Crystal record: Ta3W3Si2Ge (P-62m)

This crystal was derived from TaMoSi (P-62m) by replacing Mo by W, then replacing 33.3% of the Si by Ge in an ordered pattern.

Method
VASP relaxed the cell in r2SCAN, with PBE PAW potentials (Si, Ge_d, Ta_pv, W_sv), a 500 eV cutoff, Gaussian smearing of 0.1 eV. A copy was also relaxed with the machine-learned potential PET-OMat-S and r2SCAN-L (VASP).

Computing times, on virtual CPUs of a shared AMD EPYC server
Method | k-points | One run
r2SCAN (VASP) | 5×5×9 | not given
r2SCAN (GPAW) | 5×5×9 | 1.9 min on 6 CPUs
r2SCAN-L (VASP) | 5×5×9 | not given
PET-OMat-S | n/a | under 1 s on 1 CPU
One run is the wall time to compute the 9-atom cell from scratch, at fixed geometry with those k-points, plus any analysis of its bands, orbitals and charges, which differs between methods.

r2SCAN-L is an orbital-free form of r2SCAN, which takes the density's Laplacian in place of the kinetic energy density. The density of states is a broadened average over interpolated bands, and can be 20% or more from the value at the Fermi level itself.

Structure
The crystal is hexagonal (P-62m). Its primitive cell in extended XYZ format, in Å:
9
Lattice="6.964 0 0 -3.482 6.031 0 0 0 3.34" pbc="T T T"
Ge 0 0 0
Si 0 4.021 1.67
Si 3.482 2.01 1.67
W 5.117 0 1.67
W 0.924 1.6 1.67
W -2.558 4.431 1.67
Ta 2.812 0 0
Ta 2.076 3.595 0
Ta -1.406 2.436 0

Properties
Method | Formation energy (eV/atom) | Volume per atom (Å³) | Bulk modulus (GPa) | Density of states within 0.4 eV of E_F (states/eV per atom)
r2SCAN | −0.293 | 15.59 | n/a | 0.35
PET-OMat-S | −0.256 | 15.83 | 228 | n/a
r2SCAN-L | −0.224 | 15.68 | n/a | 0.38

It has no band gap in r2SCAN, and the states at the Fermi level are mainly W d and Ta d.

Stability
At 0 K, PET-OMat-S finds no imaginary vibration in a supercell of 18 atoms. Its r2SCAN energy of mixing from TaWSi and TaWGe in the P-62m structure is +51 meV/atom.